Relaxed structures: Cu4SnPbTe6

In Cu4SnPbTe6, every Te atom was replaced by S or Se. Each began in the structure of Cu4SnPbTe6, and the atoms and the lattice relaxed within its symmetry.

Cu4SnPbTe6 (Cm), relaxed in vdW-DF2 (VASP):
{"group": "Cm", "cell": {"a": 7.84, "b": 13.791, "c": 7.851, "beta": 108.95}, "sites": [["Cu", "4b", 0.0013, 0.3287, 0.9986], ["Cu", "4b", 0.0024, 0.1733, 0.4997], ["Pb", "2a", 0.0146, 0, 0.983], ["Sn", "2a", 0.009, 0.5, 0.4914], ["Te", "2a", 0.0958, 0.5, 0.8878], ["Te", "2a", 0.1119, 0, 0.4012], ["Te", "4b", 0.1383, 0.322, 0.3603], ["Te", "4b", 0.145, 0.1896, 0.8571]]}

Cu4SnPbTe6 (Cm), relaxed in HSEsol+SOC (our DFT code):
{"group": "Cm", "cell": {"a": 7.441, "b": 12.938, "c": 7.442, "beta": 108.43}, "sites": [["Cu", "4b", 0.0007, 0.1712, 0.5001], ["Cu", "4b", 0.4993, 0.1695, 0.0004], ["Pb", "2a", 0.0164, 0, 0.9835], ["Sn", "2a", 0.011, 0.5, 0.4881], ["Te", "2a", 0.1047, 0.5, 0.8842], ["Te", "2a", 0.1151, 0, 0.3951], ["Te", "4b", 0.1376, 0.3232, 0.3624], ["Te", "4b", 0.1414, 0.1846, 0.859]]}

Cu4SnPbS6 (Cm), relaxed in PBEsol (our DFT code):
{"group": "Cm", "cell": {"a": 6.605, "b": 11.614, "c": 6.601, "beta": 108.1}, "sites": [["Cu", "4b", 0, 0.3288, 0.9985], ["Cu", "4b", 0.0035, 0.1734, 0.5012], ["Pb", "2a", 0.0151, 0, 0.9789], ["S", "2a", 0.0894, 0.5, 0.8836], ["S", "2a", 0.115, 0, 0.4058], ["S", "4b", 0.138, 0.3248, 0.3617], ["S", "4b", 0.1471, 0.1909, 0.8565], ["Sn", "2a", 0.0083, 0.5, 0.4908]]}

Cu4SnPbS6 (Cm), relaxed in HSE06 (our DFT code):
{"group": "Cm", "cell": {"a": 6.707, "b": 11.674, "c": 6.698, "beta": 108.11}, "sites": [["Cu", "4b", 0.0023, 0.329, 0.0011], ["Cu", "4b", 0.4984, 0.3261, 0.4974], ["Pb", "2a", 0.4829, 0.5, 0.0182], ["S", "2a", 0.3759, 0.5, 0.6085], ["S", "2a", 0.3925, 0, 0.1251], ["S", "4b", 0.3609, 0.3189, 0.1376], ["S", "4b", 0.3657, 0.1707, 0.6343], ["Sn", "2a", 0.4888, 0, 0.5128]]}

Cu4SnPbS6 (Cm), relaxed in LDA (CP2K):
{"group": "Cm", "cell": {"a": 6.558, "b": 11.445, "c": 6.554, "beta": 108.29}, "sites": [["Cu", "4b", 0.0003, 0.3291, 0.0011], ["Cu", "4b", 0.4974, 0.3273, 0.4991], ["Pb", "2a", 0.4848, 0.5, 0.0186], ["S", "2a", 0.3838, 0.5, 0.5976], ["S", "2a", 0.4051, 0, 0.1173], ["S", "4b", 0.3552, 0.3121, 0.1424], ["S", "4b", 0.3623, 0.1755, 0.6381], ["Sn", "2a", 0.4903, 0, 0.5105]]}

Cu4SnPbSe6 (Cm), relaxed in PBEsol (our DFT code):
{"group": "Cm", "cell": {"a": 6.941, "b": 12.191, "c": 6.941, "beta": 108.13}, "sites": [["Cu", "4b", 0.0025, 0.1725, 0.5007], ["Cu", "4b", 0.4998, 0.1706, 0.9997], ["Pb", "2a", 0.0153, 0, 0.98], ["Se", "2a", 0.093, 0.5, 0.8857], ["Se", "2a", 0.1132, 0, 0.403], ["Se", "4b", 0.139, 0.3229, 0.3611], ["Se", "4b", 0.146, 0.1902, 0.8564], ["Sn", "2a", 0.0093, 0.5, 0.4901]]}

Cu4SnPbSe6 (Cm), relaxed in vdW-DF2 (VASP):
{"group": "Cm", "cell": {"a": 7.311, "b": 12.907, "c": 7.315, "beta": 108.27}, "sites": [["Cu", "4b", 0.0006, 0.3274, 0.9973], ["Cu", "4b", 0.0029, 0.1741, 0.5015], ["Pb", "2a", 0.0144, 0, 0.9824], ["Se", "2a", 0.0928, 0.5, 0.8825], ["Se", "2a", 0.1165, 0, 0.4037], ["Se", "4b", 0.137, 0.3249, 0.3614], ["Se", "4b", 0.1463, 0.1896, 0.8571], ["Sn", "2a", 0.008, 0.5, 0.4915]]}

Cu4SnPbSe6 (Cm), relaxed in HSE06 (our DFT code):
{"group": "Cm", "cell": {"a": 7.043, "b": 12.25, "c": 7.039, "beta": 108.19}, "sites": [["Cu", "4b", 0.0008, 0.1726, 0.5019], ["Cu", "4b", 0.4977, 0.1703, 0], ["Pb", "2a", 0.0177, 0, 0.9821], ["Se", "2a", 0.1079, 0.5, 0.8776], ["Se", "2a", 0.1216, 0, 0.3919], ["Se", "4b", 0.1351, 0.3275, 0.3648], ["Se", "4b", 0.1396, 0.1823, 0.8612], ["Sn", "2a", 0.0115, 0.5, 0.4874]]}

Cu4SnPbSe6 (Cm), relaxed in HSEsol+SOC (our DFT code):
{"group": "Cm", "cell": {"a": 6.942, "b": 12.083, "c": 6.946, "beta": 108.19}, "sites": [["Cu", "4b", 0.0005, 0.1721, 0.501], ["Cu", "4b", 0.4981, 0.1699, 0.0002], ["Pb", "2a", 0.0184, 0, 0.9831], ["Se", "2a", 0.108, 0.5, 0.8801], ["Se", "2a", 0.1192, 0, 0.3934], ["Se", "4b", 0.1356, 0.3261, 0.3639], ["Se", "4b", 0.1397, 0.1828, 0.8603], ["Sn", "2a", 0.0118, 0.5, 0.4876]]}

Cu4SnPbSe6 (Cm), relaxed in LDA (CP2K):
{"group": "Cm", "cell": {"a": 6.9, "b": 12.044, "c": 6.899, "beta": 108.28}, "sites": [["Cu", "4b", 0.0004, 0.3296, 0.0003], ["Cu", "4b", 0.4983, 0.3281, 0.4993], ["Pb", "2a", 0.4852, 0.5, 0.0175], ["Se", "2a", 0.385, 0.5, 0.6004], ["Se", "2a", 0.4018, 0, 0.1158], ["Se", "4b", 0.3563, 0.3131, 0.1421], ["Se", "4b", 0.3616, 0.1769, 0.6386], ["Sn", "2a", 0.4894, 0, 0.511]]}
